HfZrGe2O8 (Cmm2)

This crystal was built from HfZrTi2O8 (Cmm2; itself made from TiO2 by substitution) by replacing Ti by Ge.

Method
The geometry is from PBE (GPAW, 800 eV cutoff) under symmetry constraints. Single-point runs followed with the hybrid PBE0 (VASP). Values from the machine-learned potential MACE-MPA-0+D3(BJ) follow a separate relaxation.

Computing times, on virtual CPUs of a shared server
Method | k-points | One run
PBE (GPAW) | 6×6×5 | 3.5 min on 4 CPUs
PBE0 (VASP) | 3×3×3 | not given
MACE-MPA-0+D3(BJ) | n/a | under 1 s on 1 CPU
One run is the wall time to compute the 12-atom cell from scratch, at fixed geometry with those k-points, plus any analysis of its bands, orbitals and charges, which differs between methods.

Structure
The crystal is orthorhombic (Cmm2). Its primitive cell in POSCAR format:
HfZrGe2O8
1.0
-3.3117 -3.3068 0
3.3117 -3.3068 0
0 0 6.2109
O Ge Zr Hf
8 2 1 1
Direct
0.314 0.314 0.2287
0.202 0.798 0.9865
0.798 0.202 0.9865
0.686 0.686 0.2287
0.2981 0.2981 0.7638
0.1859 0.8141 0.5208
0.8141 0.1859 0.5208
0.7019 0.7019 0.7638
0.5 0.5 0.9919
0 0 0.7584
0.5 0.5 0.507
0 0 0.2431

Properties
Property | Method and value
Band gap (eV) | PBE gives 2.29, PBE0 gives 4.75
Formation energy (eV/atom) | PBE gives −2.431, MACE-MPA-0+D3(BJ) gives −2.685
Volume per atom (Å³) | PBE gives 11.34, MACE-MPA-0+D3(BJ) gives 11.11
Bulk modulus (GPa) | MACE-MPA-0+D3(BJ) gives 193
Harmonic-mean electron mass (m_e) | PBE gives 0.447
Harmonic-mean hole mass (m_e) | PBE gives 2.01

In PBE the gap is direct; the valence edge is mainly O p; the conduction edge is mainly Ge s and O s.

Stability
At 0 K, MACE-MPA-0+D3(BJ) finds no imaginary vibration in a supercell of 48 atoms.